Hexagonal Zn6GaSb from first principles

Zn6GaSb was derived from In6GaSb (P-6m2; itself made from In3Ge by substitution) by replacing In by Zn.

Structure relaxed by PBE in the program VASP. Relaxed separately: the machine-learned potential PET-OMAD-S.

Computing times, on virtual CPUs of a shared Intel Xeon (Granite Rapids) server
Method | k-points | One run
PBE (VASP) | 7×7×7 | not given
r2SCAN+SOC (our DFT code) | 7×7×7 | 7.9 min on 1 CPU
PET-OMAD-S | n/a | under 1 s on 1 CPU
One run is the wall time to compute the 8-atom cell from scratch, at fixed geometry with those k-points, plus any analysis of its bands, orbitals and charges, which differs between methods.

The cell's proportions changed by 28% as it relaxed. A machine-learned potential finds that this structure, once disturbed, distorts and gains at least 56 meV per atom. The density of states is a broadened average over interpolated bands, and can be 20% or more from the value at the Fermi level itself.

The crystal is hexagonal (P-6m2). Its primitive cell in extended XYZ format, in Å:
8
Lattice="6.3479 0 0 -3.1739 5.4974 0 0 0 4.1743" pbc="T T T"
Ga 3.174 1.832 0
Zn 1.619 0.935 2.087
Zn 4.729 0.935 2.087
Zn 3.174 3.628 2.087
Zn 1.818 4.715 0
Zn -1.818 4.715 0
Zn 0 1.566 0
Sb 0 3.665 2.087

Method | Formation energy (eV/atom) | Volume per atom (Å³) | Density of states at E_F (states/eV per atom)
PBE | 0.121 | 18.21 | 0.37
PET-OMAD-S | 0.122 | 17.05 | n/a

It has no band gap in PBE.

At 0 K, PET-OMAD-S finds it unstable against strain. In PBE it is unstable against its elements.